Trigonal Co3Ni3Cu4 from first principles

The starting structure is that of Cu (P6_3/mmc), with 3/10 of the Cu replaced by Ni and 3/10 of the Cu replaced by Co in one ordered arrangement.

We optimised the atoms and lattice with plane-wave r2SCAN in our DFT code, keeping the symmetry. For comparison we relaxed it with PBEsol (our DFT code), the machine-learned potential MACE-MPA-0 and the hybrid HSE06 (our DFT code).

Computing times, on virtual CPUs of a shared AMD EPYC server
Method | k-points | One run
r2SCAN (our DFT code) | 14×14×2 | 2.1 min on 2 CPUs
r2SCAN (VASP) | 14×14×2 | not given
PBEsol (our DFT code) | 14×14×2 | 2.5 min on 1 CPU
r2SCAN+rVV10 (our DFT code) | 14×14×2 | 90 s on 2 CPUs
HSE06 (our DFT code) | 13×13×2 | 2.1 min on 16 CPUs
MACE-MPA-0 | n/a | under 1 s on 1 CPU
One run is the wall time to compute the 10-atom cell from scratch, at fixed geometry with those k-points, plus any analysis of its bands, orbitals and charges, which differs between methods.

r2SCAN tends to overstate a metal's moments. HSE06 tends to make a metal's bands too wide and its moments too large, so a GGA is often nearer to measurement. The density of states is a broadened average over interpolated bands, and can be 20% or more from the value at the Fermi level itself. The spins were started parallel, and another order may lie lower.

Property | Method and value
Formation energy (eV/atom) | r2SCAN gives 0.024, PBEsol gives 0.024, MACE-MPA-0 gives 0.019, HSE06 gives −0.008
Bulk modulus (GPa) | MACE-MPA-0 gives 167
Density of states within 0.4 eV of E_F (states/eV per atom) | r2SCAN gives 0.71, PBEsol gives 0.84, HSE06 gives 0.33

At 0 K, MACE-MPA-0 finds no imaginary vibration at the zone centre. In r2SCAN it is unstable against its elements.

The crystal is trigonal (P3m1). Its primitive cell in extended XYZ format, in Å:
10
Lattice="2.4811 0 0 -1.2405 2.1487 0 0 0 20.4721" pbc="T T T"
Co 1.241 0.716 9.251
Co 1.241 0.716 13.3
Co 0 0 15.244
Ni 0 0 7.267
Ni 0 0 11.265
Ni 0 0 19.411
Cu 1.241 0.716 0.989
Cu 0 0 3.088
Cu 1.241 0.716 5.189
Cu 1.241 0.716 17.357